Relaxed structures: Pb2Sb2O4ICl

Superlattices of Pb2Sb2O4ICl and Sn2Sb2O4ICl were built with (100) interfaces. Each has n planes of Pb and then n of Sn, and n was varied. Indices refer to the conventional cell of the ordered crystal (Amm2). Each stands free: its atoms and lattice relaxed, so the two kinds of layer share one in-plane lattice. The two pure crystals are given unstrained, in the same structure.

Pb2Sb2O4ICl (Amm2), relaxed in MS2 (VASP):
{"group": "Amm2", "cell": {"a": 5.488, "b": 5.689, "c": 12.939}, "sites": [["Cl", "2b", 0.5, 0, 0.7682], ["I", "2a", 0, 0, 0.2458], ["O", "8f", 0.2504, 0.2244, 0.4993], ["Pb", "2a", 0, 0, 0.888], ["Pb", "2b", 0.5, 0, 0.1038], ["Sb", "2a", 0, 0, 0.5741], ["Sb", "2b", 0.5, 0, 0.4228]]}

SnPbSb2O4ICl (Amm2), 1 + 1 superlattice, unstable to distortion according to a learned potential, relaxed in PBEsol (our DFT code) (doubtful: it relaxed to a cell whose proportions differ from the given one's by over 8%):
{"group": "Amm2", "cell": {"a": 5.478, "b": 5.62, "c": 12.896}, "sites": [["Cl", "2b", 0.5, 0, 0.2221], ["I", "2a", 0, 0, 0.7528], ["O", "8f", 0.2534, 0.2294, 0.4994], ["Pb", "2a", 0, 0, 0.1163], ["Sb", "2a", 0, 0, 0.424], ["Sb", "2b", 0.5, 0, 0.5807], ["Sn", "2b", 0.5, 0, 0.9065]]}

SnPbSb2O4ICl (Amm2), 1 + 1 superlattice, unstable to distortion according to a learned potential, relaxed in r2SCAN (our DFT code):
{"group": "Amm2", "cell": {"a": 5.47, "b": 5.632, "c": 13.638}, "sites": [["Cl", "2b", 0.5, 0, 0.2096], ["I", "2a", 0, 0, 0.7508], ["O", "8f", 0.2535, 0.2276, 0.5002], ["Pb", "2a", 0, 0, 0.1172], ["Sb", "2a", 0, 0, 0.43], ["Sb", "2b", 0.5, 0, 0.5768], ["Sn", "2b", 0.5, 0, 0.9147]]}

SnPbSb2O4ICl (Amm2), 1 + 1 superlattice, unstable to distortion according to a learned potential, relaxed in MS2 (VASP):
{"group": "Amm2", "cell": {"a": 5.459, "b": 5.615, "c": 13.121}, "sites": [["Cl", "2b", 0.5, 0, 0.2164], ["I", "2a", 0, 0, 0.7517], ["O", "8f", 0.2533, 0.2283, 0.4999], ["Pb", "2a", 0, 0, 0.1159], ["Sb", "2a", 0, 0, 0.4264], ["Sb", "2b", 0.5, 0, 0.5801], ["Sn", "2b", 0.5, 0, 0.9097]]}

SnPbSb2O4ICl (Cm), 2 + 2 superlattice, unstable to distortion according to a learned potential, relaxed in PBEsol (our DFT code):
{"group": "Cm", "cell": {"a": 12.864, "b": 5.607, "c": 10.971, "beta": 90.22}, "sites": [["Cl", "2a", 0.2171, 0, 0.6262], ["Cl", "2a", 0.2525, 0, 0.1205], ["I", "2a", 0.2534, 0.5, 0.8712], ["I", "2a", 0.2543, 0.5, 0.3779], ["O", "4b", 0.0022, 0.2701, 0.7474], ["O", "4b", 0.0026, 0.2668, 0.4997], ["O", "4b", 0.4983, 0.2294, 0.2518], ["O", "4b", 0.4992, 0.2277, 0.0004], ["Pb", "2a", 0.1154, 0, 0.8776], ["Pb", "2a", 0.3863, 0.5, 0.1244], ["Sb", "2a", 0.0752, 0.5, 0.1263], ["Sb", "2a", 0.0843, 0.5, 0.6246], ["Sb", "2a", 0.4212, 0, 0.3752], ["Sb", "2a", 0.4246, 0, 0.8742], ["Sn", "2a", 0.1019, 0, 0.3766], ["Sn", "2a", 0.409, 0.5, 0.6269]]}

SnPbSb2O4ICl (Cm), 2 + 2 superlattice, unstable to distortion according to a learned potential, relaxed in r2SCAN (our DFT code):
{"group": "Cm", "cell": {"a": 13.614, "b": 5.614, "c": 10.937, "beta": 90.45}, "sites": [["Cl", "2a", 0.201, 0, 0.6267], ["Cl", "2a", 0.2709, 0, 0.117], ["I", "2a", 0.2512, 0.5, 0.8703], ["I", "2a", 0.2556, 0.5, 0.3777], ["O", "4b", 0.0048, 0.2662, 0.4991], ["O", "4b", 0.0053, 0.271, 0.7471], ["O", "4b", 0.4944, 0.2271, 0.2523], ["O", "4b", 0.4983, 0.2259, 0.9995], ["Pb", "2a", 0.1139, 0, 0.8793], ["Pb", "2a", 0.3837, 0.5, 0.1243], ["Sb", "2a", 0.0665, 0.5, 0.1274], ["Sb", "2a", 0.0824, 0.5, 0.6247], ["Sb", "2a", 0.4246, 0, 0.3753], ["Sb", "2a", 0.4301, 0, 0.8735], ["Sn", "2a", 0.0959, 0, 0.3792], ["Sn", "2a", 0.4184, 0.5, 0.6288]]}

SnPbSb2O4ICl (Cm), 2 + 2 superlattice, unstable to distortion according to a learned potential, relaxed in MS2 (VASP):
{"group": "Cm", "cell": {"a": 13.094, "b": 5.597, "c": 10.928, "beta": 90.31}, "sites": [["Cl", "2a", 0.2097, 0, 0.6265], ["Cl", "2a", 0.2603, 0, 0.1191], ["I", "2a", 0.2525, 0.5, 0.8706], ["I", "2a", 0.2545, 0.5, 0.3782], ["O", "4b", 0.0036, 0.2671, 0.4994], ["O", "4b", 0.0036, 0.2707, 0.7476], ["O", "4b", 0.4968, 0.2283, 0.2517], ["O", "4b", 0.4986, 0.227, 0.0001], ["Pb", "2a", 0.1141, 0, 0.8782], ["Pb", "2a", 0.3858, 0.5, 0.1242], ["Sb", "2a", 0.072, 0.5, 0.1267], ["Sb", "2a", 0.0844, 0.5, 0.6247], ["Sb", "2a", 0.4224, 0, 0.3754], ["Sb", "2a", 0.4264, 0, 0.8738], ["Sn", "2a", 0.1002, 0, 0.3774], ["Sn", "2a", 0.4127, 0.5, 0.6274]]}

Sn2Sb2O4ICl (Amm2), unstable to distortion according to a learned potential, relaxed in PBEsol (our DFT code) (doubtful: it relaxed to a cell whose proportions differ from the given one's by over 8%):
{"group": "Amm2", "cell": {"a": 5.477, "b": 5.556, "c": 12.591}, "sites": [["Cl", "2b", 0.5, 0, 0.7676], ["I", "2a", 0, 0, 0.2468], ["O", "8f", 0.2512, 0.2334, 0.4994], ["Sb", "2a", 0, 0, 0.58], ["Sb", "2b", 0.5, 0, 0.4157], ["Sn", "2a", 0, 0, 0.8932], ["Sn", "2b", 0.5, 0, 0.0989]]}

Sn2Sb2O4ICl (Amm2), unstable to distortion according to a learned potential, relaxed in r2SCAN (our DFT code):
{"group": "Amm2", "cell": {"a": 5.471, "b": 5.581, "c": 13.292}, "sites": [["Cl", "2b", 0.5, 0, 0.7868], ["I", "2a", 0, 0, 0.2478], ["O", "8f", 0.2513, 0.2308, 0.4983], ["Sb", "2a", 0, 0, 0.5726], ["Sb", "2b", 0.5, 0, 0.4184], ["Sn", "2a", 0, 0, 0.892], ["Sn", "2b", 0.5, 0, 0.0893]]}

Sn2Sb2O4ICl (Amm2), unstable to distortion according to a learned potential, relaxed in MS2 (VASP):
{"group": "Amm2", "cell": {"a": 5.465, "b": 5.559, "c": 12.746}, "sites": [["Cl", "2b", 0.5, 0, 0.7725], ["I", "2a", 0, 0, 0.2472], ["O", "8f", 0.2513, 0.232, 0.4992], ["Sb", "2a", 0, 0, 0.5779], ["Sb", "2b", 0.5, 0, 0.4163], ["Sn", "2a", 0, 0, 0.8928], ["Sn", "2b", 0.5, 0, 0.0965]]}
